Computed properties of KScSTe (R3m)

This crystal was derived from KLaSTe (R3m; itself made from Sr2SSe by substitution) by replacing La by Sc.

The geometry is from PBE (VASP, 450 eV cutoff) under symmetry constraints. Single-point runs followed with G0W0@PBEsol (VASP). Values from the machine-learned potential PET-OMat-S and LAK (VASP) follow a separate relaxation.

Computing times, on virtual CPUs of a shared server
Method | k-points | One run
PBE (VASP) | 8×8×8 | 57 s on 1 CPU
LAK (VASP) | 8×8×8 | 2.8 min on 2 CPUs
HSE06 (VASP) | 4×4×4 | 4.6 min on 2 CPUs
G0W0@PBEsol (VASP) | 4×4×4 | 11 min on 16 CPUs
PET-OMat-S | n/a | under 1 s on 1 CPU
One run is the wall time to compute the 4-atom cell from scratch, at fixed geometry with those k-points, plus any analysis of its bands, orbitals and charges, which differs between methods.

The G0W0@PBEsol gap is rough, as its k-mesh is coarse. Spin-orbit coupling is left out of the properties listed below, though the crystal holds Te. The formation energy's elemental references include the S8 molecule.

Property | Method and value
Band gap (eV) | PBE gives 0.75, G0W0@PBEsol gives 1.89, LAK gives 1.21
Formation energy (eV/atom) | PBE gives −1.468, PET-OMat-S gives −1.476, LAK gives −1.673
Volume per atom (Å³) | PBE gives 27.81, PET-OMat-S gives 27.81, LAK gives 28.14
Bulk modulus (GPa) | PET-OMat-S gives 38
Harmonic-mean electron mass (m_e) | PBE gives 0.715, LAK gives 0.737
Harmonic-mean hole mass (m_e) | PBE gives 0.34, LAK gives 0.41
Shear modulus (GPa) | PET-OMat-S gives 23
Highest TO phonon at Γ (cm⁻¹) | PBE gives 279, PET-OMat-S gives 278

In PBE the gap is indirect; the valence edge is mainly Te p; the conduction edge is mainly Sc d. LDA in the program GPAW disagrees on the volume per atom, giving 25.26 Å³.

At 0 K, PBE finds no imaginary vibration at the zone centre.

The crystal is trigonal (R3m). Its primitive cell in POSCAR format:
KScSTe
1.0
-2.0274 3.5116 0
2.0274 3.5116 0
-2.0274 -1.1705 -7.813
S K Te Sc
1 1 1 1
Direct
0.5189 0.9621 0.4432
0.7584 0.4832 0.7247
0.9822 0.0356 0.0534
0.2404 0.5191 0.2787